Relaxed structures: AgAuBr2

In AgAuBr2, every Ag atom was replaced by Cu or In. Each began in the structure of AgAuBr2, and the atoms and the lattice relaxed within its symmetry.

InAuBr2 (P3m1), held on the lattice of AgAuBr2, relaxed in PBE+D3(BJ) (VASP):
{"group": "P3m1", "cell": {"a": 4.21, "c": 13.748}, "sites": [["Au", "1a", 0, 0, 0.3258], ["Au", "1c", "2/3", "1/3", 0.4291], ["Br", "1a", 0, 0, 0.0672], ["Br", "1a", 0, 0, 0.5221], ["Br", "1b", "1/3", "2/3", 0.6795], ["Br", "1c", "2/3", "1/3", 0.2296], ["In", "1a", 0, 0, 0.7952], ["In", "1b", "1/3", "2/3", 0.9514]]}
